Relaxed structures: Mo2SSe3

In Mo2SSe3, one S atom in 4 was replaced by N, P or As. All runs used one cell of 24 atoms, in which the atoms and the lattice relaxed.

N substituting for S in Mo2SSe3 (P3m1), 1 in 4, relaxed in PBE+D3(BJ) (VASP):
{"group": "P3m1", "cell": {"a": 6.464, "c": 12.516}, "sites": [["Mo", "1a", 0, 0, 0.2521], ["Mo", "1c", "2/3", "1/3", 0.7363], ["Mo", "3d", 0.1576, 0.3152, 0.7377], ["Mo", "3d", 0.5001, 0.0002, 0.2533], ["N", "1a", 0, 0, 0.6619], ["S", "3d", 0.0023, 0.5012, 0.6171], ["Se", "1a", 0, 0, 0.8859], ["Se", "1c", "2/3", "1/3", 0.1177], ["Se", "1c", "2/3", "1/3", 0.3885], ["Se", "3d", 0.0015, 0.5007, 0.8718], ["Se", "3d", 0.166, 0.3319, 0.3882], ["Se", "3d", 0.1673, 0.3346, 0.1178]]}

As substituting for S in Mo2SSe3 (P3m1), 1 in 4, relaxed in PBE+D3(BJ) (VASP):
{"group": "P3m1", "cell": {"a": 6.524, "c": 12.403}, "sites": [["As", "1a", 0, 0, 0.6072], ["Mo", "1a", 0, 0, 0.2541], ["Mo", "1c", "2/3", "1/3", 0.7407], ["Mo", "3d", 0.0001, 0.5, 0.2549], ["Mo", "3d", 0.1685, 0.3369, 0.7415], ["S", "3d", 0.0006, 0.5003, 0.6207], ["Se", "1a", 0, 0, 0.8752], ["Se", "1c", "2/3", "1/3", 0.1194], ["Se", "1c", "2/3", "1/3", 0.3901], ["Se", "3d", 0.1659, 0.3317, 0.3899], ["Se", "3d", 0.1669, 0.3337, 0.1189], ["Se", "3d", 0.5012, 0.0025, 0.8786]]}
